Relaxed structures: WTe2

In a sheet of WTe2, every Te atom was replaced by S or Se. Each began in the structure of WTe2, and the atoms and the in-plane lattice relaxed within its symmetry.

A sheet of WTe2, relaxed in optB86b-vdW (VASP):
6
Lattice="3.4724 0 0 0 6.2812 0 0 0 17.191" pbc="T T F"
Te 0 4.384 6.495
Te 1.736 1.292 7.112
W 1.736 3.768 8.492
W 0 6 8.698
Te 0 2.195 10.078
Te 1.736 5.384 10.695

A sheet of WTe2, relaxed in PBE (CP2K):
6
Lattice="3.5104 0 0 0 6.3202 0 0 0 17.191" pbc="T T F"
Te 0 4.408 6.489
Te 1.755 1.296 7.115
W 1.755 3.797 8.489
W 0 6.032 8.7
Te 0 2.213 10.075
Te 1.755 5.421 10.701

A sheet of WS2, relaxed in PBEsol (GPAW):
6
Lattice="3.1506 0 0 0 5.6585 0 0 0 16.6804" pbc="T T F"
S 0 3.913 6.6
S 1.575 1.125 7.012
W 1.575 3.276 8.274
W 0 5.523 8.407
S 0 2.016 9.668
S 1.575 4.887 10.081

A sheet of WS2, relaxed in optB86b-vdW (VASP):
6
Lattice="3.1755 0 0 0 5.6875 0 0 0 16.6804" pbc="T T F"
S 0 3.927 6.587
S 1.588 1.126 7.003
W 1.588 3.296 8.274
W 0 5.549 8.406
S 0 2.031 9.678
S 1.588 4.918 10.093

A sheet of WS2, relaxed in PBE (CP2K):
6
Lattice="3.1938 0 0 0 5.7072 0 0 0 16.6804" pbc="T T F"
S 0 3.942 6.6
S 1.597 1.126 7.015
W 1.597 3.308 8.273
W 0 5.568 8.408
S 0 2.042 9.665
S 1.597 4.933 10.08

A sheet of WSe2, relaxed in PBEsol (GPAW):
6
Lattice="3.2519 0 0 0 5.8826 0 0 0 16.8612" pbc="T T F"
Se 0 4.082 6.549
Se 1.626 1.189 7.033
W 1.626 3.455 8.349
W 0 5.693 8.512
Se 0 2.077 9.828
Se 1.626 5.066 10.312

A sheet of WSe2, relaxed in optB86b-vdW (VASP):
6
Lattice="3.283 0 0 0 5.9186 0 0 0 16.8612" pbc="T T F"
Se 0 4.1 6.532
Se 1.641 1.191 7.021
W 1.641 3.481 8.349
W 0 5.723 8.512
Se 0 2.095 9.841
Se 1.641 5.104 10.33
